Relaxed structures: MgCd4Zn3S8

In MgCd4Zn3S8, one S atom in 24 (site 5 of 8) was replaced by As or Sb. All runs used one cell of 48 atoms, in which the atoms and the lattice relaxed.

As substituting for S (site 5 of 8) in MgCd4Zn3S8 (P3m1), 1 in 24, spin-polarized, relaxed in r2SCAN (VASP):
{"group": "P31m", "cell": {"a": 6.917, "c": 26.573}, "sites": [["As", "1a", 0, 0, 0.83], ["Cd", "1a", 0, 0, 0.1374], ["Cd", "2b", "1/3", "2/3", 0.1368], ["Cd", "3c", 0, 0.3352, 0.8716], ["Cd", "3c", 0, 0.3357, 0.6198], ["Cd", "3c", 0, 0.6696, 0.0042], ["Mg", "1a", 0, 0, 0.3767], ["Mg", "2b", "1/3", "2/3", 0.377], ["S", "1a", 0, 0, 0.2329], ["S", "1a", 0, 0, 0.4687], ["S", "2b", "1/3", "2/3", 0.2325], ["S", "2b", "1/3", "2/3", 0.469], ["S", "2b", "1/3", "2/3", 0.8317], ["S", "3c", 0, 0.3336, 0.3471], ["S", "3c", 0, 0.3366, 0.9667], ["S", "3c", 0, 0.3371, 0.7153], ["S", "3c", 0, 0.6673, 0.0994], ["S", "3c", 0, 0.6685, 0.5827], ["Zn", "1a", 0, 0, 0.7402], ["Zn", "2b", "1/3", "2/3", 0.7428], ["Zn", "3c", 0, 0.3337, 0.2595], ["Zn", "3c", 0, 0.667, 0.4955]]}

As substituting for S (site 5 of 8) in MgCd4Zn3S8 (P3m1), 1 in 24, spin-polarized, relaxed in PBEsol (VASP):
{"group": "P31m", "cell": {"a": 6.872, "c": 26.372}, "sites": [["As", "1a", 0, 0, 0.8302], ["Cd", "1a", 0, 0, 0.137], ["Cd", "2b", "1/3", "2/3", 0.1363], ["Cd", "3c", 0, 0.3355, 0.8719], ["Cd", "3c", 0, 0.3361, 0.6202], ["Cd", "3c", 0, 0.6699, 0.0042], ["Mg", "1a", 0, 0, 0.3766], ["Mg", "2b", "1/3", "2/3", 0.377], ["S", "1a", 0, 0, 0.2323], ["S", "1a", 0, 0, 0.4693], ["S", "2b", "1/3", "2/3", 0.2318], ["S", "2b", "1/3", "2/3", 0.4697], ["S", "2b", "1/3", "2/3", 0.8322], ["S", "3c", 0, 0.3337, 0.3463], ["S", "3c", 0, 0.3368, 0.9669], ["S", "3c", 0, 0.337, 0.7157], ["S", "3c", 0, 0.6675, 0.0992], ["S", "3c", 0, 0.6688, 0.5834], ["Zn", "1a", 0, 0, 0.74], ["Zn", "2b", "1/3", "2/3", 0.743], ["Zn", "3c", 0, 0.3338, 0.2584], ["Zn", "3c", 0, 0.6671, 0.4958]]}

Sb substituting for S (site 5 of 8) in MgCd4Zn3S8 (P3m1), 1 in 24, spin-polarized, relaxed in r2SCAN (VASP):
{"group": "P31m", "cell": {"a": 6.935, "c": 26.678}, "sites": [["Cd", "1a", 0, 0, 0.139], ["Cd", "2b", "1/3", "2/3", 0.1379], ["Cd", "3c", 0, 0.3371, 0.6177], ["Cd", "3c", 0, 0.3549, 0.8747], ["Cd", "3c", 0, 0.6711, 0.0064], ["Mg", "1a", 0, 0, 0.376], ["Mg", "2b", "1/3", "2/3", 0.3765], ["S", "1a", 0, 0, 0.2339], ["S", "1a", 0, 0, 0.4676], ["S", "2b", "1/3", "2/3", 0.2332], ["S", "2b", "1/3", "2/3", 0.4681], ["S", "2b", "1/3", "2/3", 0.8306], ["S", "3c", 0, 0.3338, 0.3471], ["S", "3c", 0, 0.3389, 0.9694], ["S", "3c", 0, 0.3389, 0.713], ["S", "3c", 0, 0.668, 0.1012], ["S", "3c", 0, 0.6695, 0.581], ["Sb", "1a", 0, 0, 0.831], ["Zn", "1a", 0, 0, 0.7356], ["Zn", "2b", "1/3", "2/3", 0.7411], ["Zn", "3c", 0, 0.3339, 0.2599], ["Zn", "3c", 0, 0.6672, 0.494]]}

Sb substituting for S (site 5 of 8) in MgCd4Zn3S8 (P3m1), 1 in 24, spin-polarized, relaxed in PBEsol (VASP):
{"group": "P31m", "cell": {"a": 6.888, "c": 26.487}, "sites": [["Cd", "1a", 0, 0, 0.1385], ["Cd", "2b", "1/3", "2/3", 0.1371], ["Cd", "3c", 0, 0.3376, 0.6183], ["Cd", "3c", 0, 0.3536, 0.8748], ["Cd", "3c", 0, 0.6715, 0.0061], ["Mg", "1a", 0, 0, 0.376], ["Mg", "2b", "1/3", "2/3", 0.3766], ["S", "1a", 0, 0, 0.2333], ["S", "1a", 0, 0, 0.4683], ["S", "2b", "1/3", "2/3", 0.2323], ["S", "2b", "1/3", "2/3", 0.469], ["S", "2b", "1/3", "2/3", 0.8312], ["S", "3c", 0, 0.3339, 0.3463], ["S", "3c", 0, 0.3391, 0.9693], ["S", "3c", 0, 0.3391, 0.7134], ["S", "3c", 0, 0.6683, 0.1008], ["S", "3c", 0, 0.6699, 0.5819], ["Sb", "1a", 0, 0, 0.8309], ["Zn", "1a", 0, 0, 0.7352], ["Zn", "2b", "1/3", "2/3", 0.7416], ["Zn", "3c", 0, 0.3343, 0.2588], ["Zn", "3c", 0, 0.6674, 0.4946]]}
